Relaxed structures from a DFT study of interstitial F in Bi2Te3 (R-3m)

They can include metastable forms and reference structures, such as a clean host or a free molecule. Learned potentials proposed many of the starting structures, and made any amorphous part.

A periodic cell (Bi20FTe30, charge -1), relaxed in r2SCAN+rVV10:
51
Lattice="-10.9873 3.8061 0 -2.1975 6.3435 -10.4599 -2.1975 -8.8809 -10.4599" pbc="T T T"
Bi -13.179 -0.039 -18.867
Bi -8.764 0.013 -18.876
Te -10.981 -1.279 -17.122
Te -6.631 -1.345 -17.116
Te -13.19 2.453 -17.109
Te -13.147 -2.508 -14.277
Te -4.384 -2.496 -14.285
Te -10.938 1.317 -14.267
Te -6.609 1.321 -14.263
Te -13.163 5.118 -14.273
Te -8.757 -2.474 -14.227
Te -8.758 5.128 -14.221
Bi -10.984 -3.751 -12.497
Bi -6.571 -3.779 -12.488
Bi -8.784 0.036 -12.469
Bi -4.376 0.008 -12.528
Bi -13.168 0.056 -12.535
Bi -11.003 3.81 -12.509
Bi -6.594 3.803 -12.485
Bi -13.181 7.625 -12.505
Te -13.209 2.532 -10.633
Te -6.561 6.35 -10.454
Te -13.175 10.122 -10.477
Te -8.784 -5.064 -10.442
Te -4.368 -5.03 -10.424
Te -6.572 -1.266 -10.425
Te -11.011 -1.227 -10.425
Te -8.859 2.548 -10.44
Te -4.369 2.504 -10.431
Te -11.019 6.316 -10.421
Bi -2.201 -6.416 -8.382
Bi -8.795 -2.544 -8.412
Bi -6.66 1.272 -8.401
Bi -4.401 5.031 -8.41
Bi -8.764 5.091 -8.383
Bi -4.298 -2.483 -8.255
Bi -2.211 1.143 -8.224
Bi -11.113 1.318 -8.226
F -2.222 -1.312 -7.62
Te -6.609 -3.831 -6.674
Te -8.849 -0.038 -6.662
Te -2.213 3.737 -6.653
Te -6.61 3.773 -6.647
Te -2.239 -4.063 -6.544
Te -4.603 0.068 -6.548
Te -10.835 3.854 -6.521
Te -2.179 -1.209 -3.777
Te -8.745 2.587 -3.771
Te -4.378 2.593 -3.759
Bi -6.602 1.264 -2.017
Bi -2.172 1.306 -2.048

A periodic cell (Bi20FTe30, charge +1), relaxed in r2SCAN+rVV10:
51
Lattice="-10.9873 3.8061 0 -2.1975 6.3435 -10.4599 -2.1975 -8.8809 -10.4599" pbc="T T T"
Bi -8.806 -0.319 -19.202
Bi -13.174 0.008 -18.927
Te -10.975 -1.31 -17.223
Te -6.658 -1.3 -17.233
Te -13.2 2.515 -17.135
Te -13.159 -2.458 -14.343
Te -8.757 -2.482 -14.322
Te -4.327 -2.499 -14.278
Te -6.538 1.184 -14.35
Te -13.18 5.088 -14.284
Te -10.982 1.271 -14.231
Bi -6.536 3.69 -12.673
Bi -6.556 -3.75 -12.58
Bi -10.995 -3.749 -12.596
Bi -13.183 7.639 -12.595
Bi -13.192 -0.031 -12.52
Bi -8.764 -0.023 -12.501
Bi -4.399 -0.02 -12.519
Bi -11.039 3.758 -12.526
Te -6.607 6.2 -10.66
Te -8.788 -5.085 -10.593
Te -4.418 -5.12 -10.513
Te -8.772 2.521 -10.512
Te -4.387 2.552 -10.526
Te -10.961 6.384 -10.521
Te -10.897 -1.319 -10.421
Te -6.581 -1.295 -10.439
Te -2.256 -1.283 -10.423
Bi -2.199 -6.348 -8.459
Bi -11.023 1.285 -8.466
Bi -6.576 1.319 -8.478
Bi -2.142 1.341 -8.454
Bi -8.822 5.04 -8.464
Bi -4.371 5.063 -8.481
Bi -8.727 -2.378 -8.156
Bi -4.403 -2.425 -8.231
F -6.887 -4.643 -7.793
Te -2.183 -3.857 -6.671
Te -4.335 0.098 -6.681
Te -11.016 3.786 -6.708
Te -6.603 3.792 -6.722
Te -2.203 3.828 -6.697
Te -8.854 0.122 -6.638
Te -6.595 -3.199 -6.01
Te -6.576 -1.29 -3.925
Te -2.168 -1.239 -3.892
Te -8.773 2.634 -3.867
Te -4.368 2.63 -3.867
Bi -2.181 1.323 -2.112
Bi -6.595 1.513 -2.036
Te -10.983 3.826 -0.07

A periodic cell (Bi20FTe30, atomic moments summing to 0.7 μB), relaxed in r2SCAN+rVV10:
51
Lattice="-10.9873 3.8061 0 -2.1975 6.3435 -10.4599 -2.1975 -8.8809 -10.4599" pbc="T T T"
Bi -8.811 -0.331 -19.239
Bi -13.157 0.018 -18.918
Te -10.96 -1.304 -17.224
Te -6.662 -1.293 -17.239
Te -13.212 2.525 -17.118
Te -6.547 1.212 -14.367
Te -13.146 -2.454 -14.331
Te -8.757 -2.49 -14.307
Te -4.352 -2.495 -14.269
Te -13.172 5.112 -14.282
Te -10.973 1.317 -14.246
Bi -6.561 3.724 -12.674
Bi -10.973 -3.772 -12.565
Bi -13.183 7.644 -12.583
Bi -6.576 -3.773 -12.539
Bi -13.163 -0.013 -12.525
Bi -8.765 -0.013 -12.526
Bi -4.404 -0.015 -12.528
Bi -11.022 3.804 -12.519
Te -6.583 6.173 -10.664
Te -4.409 -5.113 -10.518
Te -8.816 -5.021 -10.532
Te -10.919 -1.291 -10.45
Te -6.586 -1.27 -10.45
Te -2.245 -1.255 -10.451
Te -8.778 2.531 -10.514
Te -4.391 2.553 -10.516
Te -10.969 6.401 -10.499
Bi -2.197 -6.352 -8.457
Bi -11.027 1.265 -8.476
Bi -6.597 1.292 -8.47
Bi -2.156 1.323 -8.463
Bi -8.82 5.035 -8.457
Bi -4.367 5.047 -8.458
Bi -8.696 -2.505 -8.201
Bi -4.441 -2.453 -8.207
F -6.859 -4.66 -7.905
Te -2.199 -3.851 -6.669
Te -8.859 0.066 -6.687
Te -4.346 0.1 -6.678
Te -11.012 3.778 -6.709
Te -6.612 3.787 -6.711
Te -2.194 3.815 -6.693
Te -6.579 -3.204 -6.04
Te -6.57 -1.18 -3.865
Te -2.159 -1.224 -3.887
Te -8.764 2.615 -3.85
Te -4.374 2.618 -3.838
Bi -2.171 1.329 -2.111
Bi -6.598 1.405 -2.048
Te -10.981 3.831 -0.051

A periodic cell (Bi20FTe30, charge +1), relaxed in r2SCAN+rVV10:
51
Lattice="-10.9873 3.8061 0 -2.1975 6.3435 -10.4599 -2.1975 -8.8809 -10.4599" pbc="T T T"
Te -15.333 1.251 -20.876
Bi -8.845 0.132 -18.694
Bi -13.172 0.193 -18.605
Te -6.624 -1.292 -17.134
Te -13.29 2.685 -17.089
Te -11.023 -0.628 -16.463
Te -8.78 -2.599 -14.364
Te -11.02 1.285 -14.38
Te -4.432 -2.483 -14.284
Te -6.595 1.325 -14.344
Te -13.187 5.195 -14.305
Te -13.222 -2.507 -14.233
Bi -8.777 -0.091 -12.679
Bi -4.424 0.055 -12.587
Bi -6.597 3.878 -12.561
Bi -13.214 7.688 -12.572
Bi -10.996 -3.802 -12.499
Bi -6.641 -3.797 -12.521
Bi -13.279 -0.019 -12.529
Bi -11.011 4.077 -12.461
Te -8.827 2.403 -10.655
Te -11 6.363 -10.559
Te -11.014 -1.253 -10.514
Te -6.62 -1.235 -10.527
Te -13.189 2.609 -10.512
Te -4.412 2.576 -10.51
Te -6.639 6.32 -10.498
Te -8.819 -5.068 -10.449
Te -4.496 -5.061 -10.421
Bi -8.821 4.763 -8.725
Bi -2.277 -6.3 -8.471
Bi -8.81 -2.464 -8.483
Bi -11.049 1.256 -8.45
Bi -6.59 1.265 -8.464
Bi -2.209 1.298 -8.453
Bi -4.43 5.089 -8.454
Bi -4.375 -2.448 -8.447
F -8.941 6.78 -7.779
Te -6.68 3.784 -6.762
Te -2.262 -3.804 -6.701
Te -6.572 -3.675 -6.686
Te -8.83 0.002 -6.711
Te -4.418 0.034 -6.686
Te -11 3.789 -6.744
Te -2.24 3.814 -6.665
Te -2.191 -1.172 -3.866
Te -6.588 -1.16 -3.845
Te -8.783 2.608 -3.844
Te -4.356 2.597 -3.811
Bi -6.579 1.345 -2.104
Bi -2.231 1.265 -2.057

A periodic cell (Bi20FTe30, charge -1), relaxed in r2SCAN+rVV10:
51
Lattice="-10.9873 3.8061 0 -2.1975 6.3435 -10.4599 -2.1975 -8.8809 -10.4599" pbc="T T T"
Bi -8.765 0.004 -18.861
Bi -13.205 0.02 -18.823
Te -10.999 -1.337 -17.174
Te -6.596 -1.293 -17.076
Te -13.197 2.546 -17.075
Te -8.747 -2.486 -14.272
Te -4.365 -2.462 -14.25
Te -13.121 -2.447 -14.271
Te -10.953 1.37 -14.262
Te -6.564 1.379 -14.254
Te -13.156 5.171 -14.244
Bi -10.857 3.935 -12.568
Bi -6.723 3.917 -12.572
Bi -10.964 -3.772 -12.507
Bi -6.589 -3.774 -12.503
Bi -8.777 0.029 -12.532
Bi -13.16 0.058 -12.522
Bi -4.374 0.067 -12.502
Bi -13.236 7.691 -12.529
F -8.811 5.129 -11.595
Te -4.362 -5.021 -10.455
Te -10.988 -1.26 -10.463
Te -6.588 -1.258 -10.46
Te -13.151 2.603 -10.491
Te -4.473 2.61 -10.514
Te -8.777 -5.08 -10.447
Te -13.178 -5.02 -10.449
Te -8.801 2.401 -10.409
Te -11.146 6.482 -10.409
Te -6.448 6.468 -10.415
Bi -8.816 5.115 -8.613
Bi -2.192 -6.327 -8.373
Bi -8.785 -2.568 -8.412
Bi -4.371 -2.493 -8.391
Bi -10.991 1.268 -8.413
Bi -6.617 1.272 -8.394
Bi -2.23 1.308 -8.423
Bi -4.397 5.112 -8.393
Te -10.99 3.835 -6.776
Te -6.599 -3.814 -6.654
Te -8.822 -0.014 -6.653
Te -6.68 3.823 -6.74
Te -2.235 -3.825 -6.629
Te -4.409 -0.012 -6.629
Te -2.22 3.773 -6.629
Te -6.581 -1.209 -4.127
Te -2.226 -1.165 -3.792
Te -8.767 2.609 -3.79
Te -4.399 2.599 -3.781
Bi -6.61 1.134 -2.151
Bi -2.171 1.35 -2.057

A periodic cell (Bi20FTe30, charge -1), relaxed in r2SCAN+rVV10:
51
Lattice="-10.9873 3.8061 0 -2.1975 6.3435 -10.4599 -2.1975 -8.8809 -10.4599" pbc="T T T"
Te -4.617 -2.436 -20.845
Bi -13.235 -0.002 -19.155
Bi -8.822 0.011 -18.798
Te -11.12 -1.269 -17.184
Te -13.216 2.424 -17.162
Te -6.637 -1.329 -17.034
Te -8.824 2.497 -17.031
Te -13.197 -2.507 -14.201
Te -8.846 -2.507 -14.198
Te -4.351 -2.473 -14.238
Te -10.985 1.275 -14.246
Te -6.604 1.319 -14.194
Te -13.191 5.141 -14.224
Te -8.815 5.154 -14.204
Bi -11.051 -3.94 -12.503
Bi -6.585 -3.741 -12.489
Bi -13.199 0.002 -12.461
Bi -8.824 -0.002 -12.458
Bi -4.41 0.037 -12.465
Bi -11.021 3.78 -12.5
Bi -13.131 7.694 -12.513
Bi -6.625 3.848 -12.436
Te -6.706 6.386 -10.451
Te -4.414 -5.047 -10.423
Te -8.617 -4.947 -10.36
Te -11.01 -1.313 -10.414
Te -2.236 -1.298 -10.418
Te -6.593 -1.233 -10.416
Te -8.825 2.517 -10.417
Te -4.419 2.569 -10.445
Te -11.05 6.146 -10.382
Bi -8.798 -2.573 -8.365
Bi -11.025 1.224 -8.356
Bi -2.261 1.243 -8.376
Bi -8.846 5.054 -8.364
Bi -4.468 5.079 -8.363
Bi -2.24 -6.37 -8.33
Bi -4.422 -2.553 -8.338
Bi -6.628 1.271 -8.338
Te -2.195 3.816 -6.752
Te -2.245 -3.834 -6.581
Te -8.844 -0.029 -6.606
Te -4.473 -0.05 -6.582
Te -11.077 3.773 -6.623
Te -6.654 3.774 -6.585
Te -8.845 2.596 -4.014
Te -4.466 2.616 -3.758
Te -2.218 -1.216 -3.731
Bi -6.779 1.353 -2.06
Bi -2.296 1.326 -2.03
F -8.757 2.58 -0.97

A periodic cell (Bi38FTe57, charge -1), relaxed in r2SCAN+rVV10:
96
Lattice="-4.3949 10.1496 -10.4599 -15.3822 3.8061 0 -4.3949 12.687 10.4599" pbc="T T T"
Te -4.402 10.153 -10.441
Bi -17.598 12.677 -8.411
Bi -13.221 12.657 -8.416
Bi -8.797 12.657 -8.417
Te -4.397 7.581 -6.724
Te -15.401 11.387 -6.717
Te -10.999 11.409 -6.716
Te -6.59 11.402 -6.709
Te -17.576 15.221 -6.72
Te -13.212 15.179 -6.718
Te -8.787 15.182 -6.72
Te -6.596 6.32 -3.709
Te -10.982 6.365 -3.682
Te -17.598 10.169 -3.68
Te -13.184 10.162 -3.679
Te -8.815 10.152 -3.73
Te -4.391 10.152 -3.724
Te -15.393 13.949 -3.669
Te -11.034 13.982 -3.714
Te -6.609 13.98 -3.723
Te -13.204 17.746 -3.677
Te -17.601 17.78 -3.723
Te -8.794 17.752 -3.677
Bi -13.173 5.089 -1.999
Bi -8.769 5.108 -1.978
Bi -4.403 5.117 -1.965
Bi -15.381 8.904 -1.988
Bi -10.964 8.903 -1.973
Bi -6.59 8.915 -2.028
Bi -17.591 12.703 -1.975
Bi -13.158 12.695 -1.974
Bi -8.778 12.686 -2.028
Bi -19.805 16.487 -2.017
Bi -15.427 16.498 -1.997
Bi -10.983 16.476 -1.978
Bi -6.594 16.484 -1.975
Bi -17.605 20.278 -1.989
Bi -13.178 20.298 -2.024
Bi -8.796 20.31 -2.016
Te -6.622 11.413 -0.148
Te -6.599 3.744 0.004
Te -10.997 3.805 0.025
Te -2.205 3.8 0.026
Te -13.19 7.614 0.025
Te -15.399 11.427 0.033
Te -17.647 15.22 0.047
Te -13.245 15.247 0.005
Te -19.819 18.995 0.048
Te -10.984 19.035 0.02
Te -15.366 19.058 -0.003
Te -21.99 22.834 0.022
Te -17.589 22.817 0.022
Te -13.173 22.825 0.008
Te -8.777 7.658 0.055
Te -4.435 7.666 0.059
Te -10.949 11.408 0.056
Te -8.769 15.175 0.052
Bi -10.986 6.349 2.036
Bi -6.615 6.257 2.037
Bi -17.621 10.157 2.035
Bi -13.187 10.156 2.044
Bi -15.448 13.958 2.043
Bi -11.073 13.978 2.033
Bi -8.807 17.721 2.035
Bi -17.563 17.777 2.032
Bi -13.209 17.77 2.033
Bi -19.805 21.528 2.036
Bi -15.396 21.566 2.039
Bi -10.995 21.552 2.046
Bi -15.393 6.344 2.053
Bi -8.685 10.211 2.233
Bi -4.556 10.206 2.222
Bi -6.624 13.808 2.222
F -6.621 11.388 2.87
Te -15.397 8.888 3.728
Te -10.987 8.876 3.733
Te -17.626 12.687 3.737
Te -13.235 12.687 3.741
Te -15.373 16.498 3.741
Te -11.021 16.506 3.733
Te -6.606 16.453 3.737
Te -17.57 20.304 3.739
Te -13.188 20.293 3.747
Te -6.597 8.608 3.857
Te -9.014 12.813 3.855
Te -19.59 16.598 3.86
Te -6.596 11.431 6.721
Te -15.402 11.42 6.777
Te -11.015 11.391 6.761
Te -17.573 15.232 6.766
Te -13.195 15.24 6.775
Te -8.804 15.267 6.78
Te -19.772 19.065 6.766
Bi -10.986 13.942 8.441
Bi -6.591 13.965 8.44
Bi -15.375 13.958 8.467

A periodic cell (Bi38FTe57, charge +1), relaxed in r2SCAN+rVV10:
96
Lattice="-4.3949 10.1496 -10.4599 -15.3822 3.8061 0 -4.3949 12.687 10.4599" pbc="T T T"
Bi -17.623 12.626 -8.46
Bi -13.177 12.594 -8.466
Bi -8.774 12.642 -8.438
Te -4.408 7.588 -6.757
Te -15.374 11.387 -6.764
Te -10.978 11.364 -6.761
Te -6.577 11.382 -6.758
Te -17.542 15.169 -6.802
Te -13.24 15.157 -6.806
Te -8.807 15.164 -6.732
Te -8.794 17.718 -3.754
Te -10.996 6.395 -3.732
Te -6.577 6.368 -3.729
Te -8.782 10.14 -3.694
Te -4.361 10.099 -3.677
Te -17.53 10.185 -3.72
Te -13.164 10.156 -3.697
Te -15.36 13.903 -3.679
Te -10.987 13.903 -3.688
Te -6.63 13.883 -3.705
Te -17.615 17.637 -3.739
Te -13.166 17.684 -3.729
Bi -6.586 16.457 -2.068
Bi -17.605 20.172 -2.053
Bi -8.731 20.286 -2.077
Bi -13.177 5.09 -2.044
Bi -4.317 5.133 -2.042
Bi -8.802 5.159 -2.032
Bi -15.336 8.858 -2.016
Bi -10.971 8.888 -1.982
Bi -6.587 8.854 -2.005
Bi -8.799 12.649 -1.966
Bi -17.541 12.672 -1.959
Bi -13.156 12.659 -1.959
Bi -19.792 16.454 -2.005
Bi -15.351 16.454 -2.024
Bi -10.951 16.452 -2.024
Bi -13.107 20.234 -2.034
Te -10.976 3.624 -0.131
Te -21.955 22.802 -0.054
Te -17.551 22.782 -0.084
Te -13.194 22.808 -0.057
Te -6.583 3.802 -0.045
Te -2.192 3.79 -0.006
Te -13.192 7.57 -0.034
Te -8.784 7.605 0.028
Te -4.391 7.587 0.039
Te -17.617 15.218 0.025
Te -13.181 15.212 0.025
Te -8.778 15.205 0.015
Te -19.767 19.013 -0.037
Te -15.376 18.998 -0.027
Te -10.98 19.013 -0.033
Te -15.29 11.34 0.126
Te -10.993 11.384 0.101
Te -6.67 11.356 0.129
Bi -11.014 6.047 1.729
Bi -15.362 6.317 1.997
Bi -17.591 10.118 2.048
Bi -15.441 13.965 2.016
Bi -10.996 13.992 2.014
Bi -6.548 13.965 2.016
Bi -8.769 17.743 2.01
Bi -17.574 17.758 2.039
Bi -13.187 17.763 2.019
Bi -15.39 21.53 1.983
Bi -19.763 21.569 1.985
Bi -11.014 21.554 1.988
Bi -6.627 6.399 2.119
Bi -4.388 10.136 2.059
Bi -13.147 10.251 2.319
Bi -8.839 10.26 2.252
F -11.144 8.104 2.657
Te -19.751 16.482 3.746
Te -15.378 16.502 3.724
Te -10.968 16.51 3.717
Te -6.556 16.512 3.709
Te -17.57 20.302 3.711
Te -13.181 20.295 3.709
Te -15.402 8.816 3.762
Te -6.575 8.872 3.816
Te -17.573 12.65 3.751
Te -13.248 12.837 3.779
Te -8.723 12.798 3.763
Te -10.981 9.572 4.488
Te -15.382 11.289 6.64
Te -10.999 11.362 6.671
Te -6.578 11.409 6.72
Te -17.565 15.198 6.674
Te -13.172 15.286 6.712
Te -8.769 15.284 6.733
Te -19.774 19.038 6.719
Bi -15.35 13.844 8.28
Bi -6.574 13.959 8.429
Bi -10.973 14.195 8.499
Te -4.388 12.658 10.423

A periodic cell (Bi38FTe57, atomic moments summing to 0.7 μB), relaxed in r2SCAN+rVV10:
96
Lattice="-4.3949 10.1496 -10.4599 -15.3822 3.8061 0 -4.3949 12.687 10.4599" pbc="T T T"
Bi -17.629 12.613 -8.461
Bi -13.18 12.609 -8.459
Bi -8.78 12.677 -8.405
Te -4.406 7.58 -6.751
Te -15.384 11.377 -6.765
Te -17.532 15.168 -6.825
Te -13.264 15.191 -6.809
Te -10.985 11.377 -6.745
Te -6.568 11.399 -6.74
Te -8.778 15.203 -6.707
Te -8.79 17.731 -3.761
Te -6.572 6.348 -3.721
Te -10.961 6.365 -3.721
Te -8.775 10.142 -3.698
Te -4.348 10.11 -3.696
Te -17.561 10.178 -3.713
Te -13.151 10.156 -3.693
Te -15.34 13.915 -3.676
Te -10.991 13.931 -3.691
Te -6.627 13.893 -3.72
Te -17.588 17.67 -3.748
Te -13.168 17.768 -3.716
Bi -13.169 5.069 -2.064
Bi -6.574 16.454 -2.08
Bi -17.577 20.201 -2.053
Bi -8.724 20.282 -2.078
Bi -8.769 5.126 -1.999
Bi -4.332 5.108 -2.016
Bi -15.338 8.859 -2.033
Bi -10.954 8.871 -1.982
Bi -6.559 8.862 -2.029
Bi -17.52 12.664 -1.96
Bi -13.136 12.661 -1.951
Bi -8.787 12.659 -1.981
Bi -19.801 16.446 -1.999
Bi -15.355 16.476 -2.043
Bi -10.964 16.485 -2.037
Bi -13.123 20.304 -1.988
Te -10.981 3.587 -0.157
Te -13.21 7.531 -0.103
Te -19.751 19.025 -0.055
Te -21.96 22.786 -0.055
Te -17.568 22.789 -0.05
Te -2.189 3.789 0.005
Te -6.578 3.853 0.043
Te -8.762 7.621 0.028
Te -4.38 7.607 0.042
Te -17.613 15.242 -0.001
Te -13.167 15.225 0.016
Te -8.785 15.214 -0.001
Te -15.368 19.014 -0.016
Te -10.98 19.034 -0.018
Te -13.17 22.846 0.002
Te -15.304 11.35 0.091
Te -10.976 11.376 0.077
Te -6.628 11.382 0.064
Bi -11.013 6.042 1.685
Bi -15.371 6.306 1.993
Bi -17.58 10.133 2.035
Bi -4.423 10.124 2.047
Bi -6.569 13.944 1.992
Bi -15.449 13.953 1.985
Bi -10.996 13.968 1.991
Bi -17.587 17.749 2.029
Bi -8.779 17.735 2.002
Bi -13.189 17.757 2.021
Bi -15.398 21.537 1.992
Bi -19.784 21.551 1.997
Bi -11.013 21.558 2.009
Bi -6.619 6.332 2.081
Bi -13.081 10.187 2.312
Bi -8.865 10.173 2.279
F -11.175 8.118 2.464
Te -15.382 8.812 3.74
Te -17.573 12.662 3.732
Te -13.257 12.798 3.726
Te -8.72 12.773 3.732
Te -19.761 16.486 3.727
Te -15.384 16.489 3.708
Te -10.975 16.485 3.705
Te -6.575 16.493 3.703
Te -17.574 20.295 3.71
Te -13.18 20.296 3.715
Te -6.567 8.875 3.804
Te -10.942 9.632 4.445
Te -15.368 11.278 6.631
Te -17.561 15.165 6.65
Te -6.577 11.423 6.735
Te -13.143 15.265 6.73
Te -19.777 19.033 6.709
Te -10.968 11.51 6.767
Te -8.778 15.261 6.773
Bi -15.34 13.842 8.263
Bi -6.561 13.957 8.434
Bi -10.976 14.088 8.522
Te -4.379 12.644 10.425

A periodic cell (Bi38FTe57, charge -1), relaxed in r2SCAN+rVV10:
96
Lattice="-4.3949 10.1496 -10.4599 -15.3822 3.8061 0 -4.3949 12.687 10.4599" pbc="T T T"
Te -4.4 10.151 -10.443
Bi -17.591 12.684 -8.395
Bi -13.214 12.659 -8.401
Bi -8.79 12.665 -8.405
Te -4.405 7.594 -6.686
Te -15.404 11.397 -6.682
Te -10.999 11.419 -6.681
Te -6.596 11.411 -6.677
Te -17.581 15.228 -6.684
Te -13.218 15.187 -6.682
Te -8.795 15.191 -6.685
Te -8.808 10.143 -3.759
Te -4.392 10.14 -3.761
Te -6.609 13.969 -3.759
Te -17.591 17.767 -3.757
Te -6.594 6.319 -3.743
Te -10.98 6.352 -3.724
Te -17.595 10.159 -3.713
Te -13.183 10.155 -3.713
Te -15.396 13.942 -3.712
Te -11.026 13.966 -3.748
Te -13.208 17.726 -3.71
Te -8.787 17.74 -3.713
Bi -13.179 5.082 -2.017
Bi -8.776 5.103 -1.996
Bi -4.412 5.109 -1.982
Bi -15.388 8.898 -2.005
Bi -10.974 8.893 -1.992
Bi -6.596 8.91 -2.033
Bi -17.598 12.7 -1.991
Bi -13.168 12.692 -1.993
Bi -8.781 12.679 -2.034
Bi -19.811 16.481 -2.037
Bi -15.438 16.485 -2.006
Bi -10.989 16.467 -1.997
Bi -6.598 16.475 -1.989
Bi -17.615 20.263 -2.004
Bi -13.19 20.292 -2.049
Bi -8.8 20.305 -2.034
Te -6.616 11.418 -0.148
Te -10.996 3.805 0.025
Te -6.601 3.755 0.007
Te -2.204 3.801 0.025
Te -13.19 7.614 0.026
Te -8.782 7.648 0.048
Te -15.398 11.427 0.035
Te -10.96 11.412 0.049
Te -13.24 15.244 0.007
Te -10.984 19.039 0.011
Te -15.363 19.058 -0.008
Te -21.988 22.834 0.02
Te -17.588 22.814 0.021
Te -13.172 22.825 0.005
Te -4.432 7.654 0.06
Te -17.658 15.223 0.051
Te -8.777 15.183 0.05
Te -19.82 18.987 0.053
Bi -8.802 17.733 2.046
Bi -13.196 17.774 2.047
Bi -19.799 21.535 2.048
Bi -15.387 6.349 2.069
Bi -6.611 6.272 2.06
Bi -10.98 6.356 2.053
Bi -17.609 10.16 2.053
Bi -13.178 10.162 2.065
Bi -15.444 13.966 2.054
Bi -11.064 13.982 2.055
Bi -17.55 17.788 2.054
Bi -15.386 21.575 2.053
Bi -10.988 21.557 2.058
Bi -8.683 10.215 2.241
Bi -4.549 10.211 2.243
Bi -6.621 13.818 2.239
F -6.617 11.4 2.879
Te -15.395 8.891 3.769
Te -10.987 8.885 3.773
Te -17.62 12.694 3.775
Te -13.242 12.702 3.776
Te -15.369 16.506 3.776
Te -11.019 16.513 3.774
Te -6.609 16.475 3.772
Te -17.57 20.325 3.776
Te -13.191 20.301 3.778
Te -6.614 8.635 3.898
Te -9.012 12.801 3.891
Te -19.597 16.61 3.889
Te -15.399 11.409 6.739
Te -11.024 11.387 6.729
Te -6.587 11.423 6.681
Te -17.562 15.219 6.729
Te -13.19 15.23 6.739
Te -8.797 15.254 6.742
Te -19.771 19.056 6.732
Bi -10.992 13.943 8.429
Bi -15.378 13.951 8.449
Bi -6.597 13.957 8.425

A periodic cell (Bi38FTe57, charge +1), relaxed in r2SCAN+rVV10:
96
Lattice="-4.3949 10.1496 -10.4599 -15.3822 3.8061 0 -4.3949 12.687 10.4599" pbc="T T T"
Bi -17.608 12.625 -8.449
Bi -13.168 12.612 -8.436
Bi -8.763 12.652 -8.415
Te -17.547 15.174 -6.769
Te -13.232 15.176 -6.753
Te -4.403 7.598 -6.721
Te -15.375 11.392 -6.727
Te -10.978 11.377 -6.719
Te -6.579 11.39 -6.713
Te -8.806 15.177 -6.691
Te -10.992 6.381 -3.768
Te -6.578 6.357 -3.764
Te -17.535 10.171 -3.761
Te -17.619 17.649 -3.75
Te -13.166 17.675 -3.757
Te -8.784 17.707 -3.783
Te -13.163 10.14 -3.737
Te -8.777 10.129 -3.733
Te -4.358 10.093 -3.72
Te -15.357 13.891 -3.718
Te -10.987 13.895 -3.737
Te -6.626 13.87 -3.744
Bi -13.189 5.086 -2.06
Bi -8.81 5.145 -2.056
Bi -4.331 5.132 -2.055
Bi -6.592 16.441 -2.079
Bi -17.604 20.2 -2.061
Bi -8.742 20.278 -2.089
Bi -15.35 8.853 -2.037
Bi -10.979 8.881 -2
Bi -6.591 8.85 -2.023
Bi -13.161 12.648 -1.983
Bi -8.811 12.641 -1.99
Bi -17.551 12.662 -1.984
Bi -19.809 16.434 -2.023
Bi -15.367 16.443 -2.038
Bi -10.96 16.444 -2.042
Bi -13.111 20.226 -2.041
Te -10.98 3.628 -0.128
Te -21.955 22.795 -0.055
Te -17.557 22.798 -0.071
Te -13.189 22.811 -0.052
Te -6.58 3.804 -0.043
Te -2.193 3.788 -0.008
Te -13.192 7.571 -0.034
Te -8.776 7.597 0.016
Te -4.388 7.591 0.042
Te -17.614 15.211 0.023
Te -13.181 15.21 0.021
Te -8.779 15.204 0.014
Te -19.76 19.015 -0.035
Te -15.378 19.002 -0.025
Te -10.974 19.012 -0.032
Te -15.301 11.345 0.118
Te -6.681 11.347 0.125
Te -10.989 11.384 0.101
Bi -11 6.044 1.745
Bi -15.357 6.323 2.017
Bi -15.43 13.971 2.033
Bi -10.99 14.002 2.032
Bi -6.543 13.972 2.036
Bi -13.179 17.771 2.036
Bi -8.76 17.751 2.027
Bi -15.381 21.541 2.003
Bi -19.753 21.568 2.001
Bi -10.999 21.561 2.009
Bi -6.616 6.403 2.131
Bi -17.58 10.121 2.065
Bi -4.385 10.145 2.074
Bi -17.565 17.763 2.053
Bi -13.148 10.24 2.303
Bi -8.838 10.263 2.27
F -11.131 8.107 2.64
Te -6.559 16.518 3.746
Te -17.574 20.306 3.746
Te -13.183 20.306 3.743
Te -15.403 8.825 3.8
Te -6.58 8.882 3.848
Te -17.581 12.659 3.781
Te -13.247 12.816 3.799
Te -8.726 12.82 3.805
Te -19.758 16.496 3.781
Te -15.38 16.51 3.763
Te -10.972 16.527 3.754
Te -10.996 9.547 4.491
Te -15.382 11.297 6.619
Te -17.565 15.195 6.641
Te -10.973 11.382 6.651
Te -6.572 11.395 6.686
Te -13.169 15.266 6.675
Te -8.769 15.28 6.698
Te -19.771 19.031 6.678
Bi -15.366 13.849 8.276
Bi -6.584 13.952 8.408
Bi -10.98 14.189 8.487
Te -4.388 12.66 10.424
